ScZr2N3 (P-3m1)

This crystal was derived from ScHf2N3 (P-3m1) by replacing Hf by Zr.

Structure relaxed by r2SCAN in a DFT program. Relaxed separately: the hybrid HSE06.

Computing times, on virtual CPUs of a shared AMD EPYC server
Method | k-points | One run
r2SCAN | 14×14×5 | 41 s on 1 CPU
r2SCAN+SOC | 14×14×5 | 2 min on 2 CPUs
HSE06 | 11×11×4 | 44 s on 4 CPUs
HISS+SOC | 11×11×4 | 98 s on 12 CPUs
One run is the wall time to compute the 6-atom cell from scratch, at fixed geometry with those k-points, plus any analysis of its bands, orbitals and charges, which differs between methods.

The plasma energy is the unscreened one, from the bands' slopes on the Fermi surface, which was sampled on a fine grid of its own, and not on the k-mesh. It is not the plasmon's energy, which is shifted by transitions between bands. Among metals that have been measured, Drude fits to optical data mostly come within 10% of such values for simple and noble metals. They are up to about 40% lower for transition metals and their compounds, and lower still for strongly correlated ones. The mean over directions is a root mean square. The resistivity is only the part that phonons cause in a perfect, ordered crystal, by the Boltzmann equation with harmonic phonons and no thermal expansion. In tests, half of 74 compounds measured 1.1 to 2 times r2SCAN's value, or 1.2 to 2.1 times PBEsol's, in part from their defects. A quarter measured more, carbides often several times as much, and a few about a third less than was computed. The mean over directions is the inverse of the mean conductivity, and is near a polycrystal's value. HSE06 tends to make a metal's bands too wide and its moments too large, so a GGA is often nearer to measurement.

The crystal is trigonal (P-3m1). Its primitive cell in POSCAR format:
ScZr2N3
1.0
3.2217 0 0
-1.6108 2.79 0
0 0 7.8948
N Sc Zr
3 1 2
Direct
0 0 0.5
0.3333 0.6667 0.8352
0.6667 0.3333 0.1648
0 0 0
0.3333 0.6667 0.3326
0.6667 0.3333 0.6674

Method | Formation energy (eV/atom) | Volume per atom (Å³) | Resistivity from phonons at 300 K (mean over directions), in μΩ cm | Drude plasma energy (mean over directions), in eV
r2SCAN | −2.054 | 11.83 | 17.3 | 6.66
HSE06 | −1.952 | 11.67 | n/a | n/a

It has no band gap in r2SCAN, and the states at the Fermi level are mainly Zr d. It has none in HSE06 or HISS+SOC either.

At 0 K, r2SCAN finds no imaginary vibration in a supercell of 300 atoms.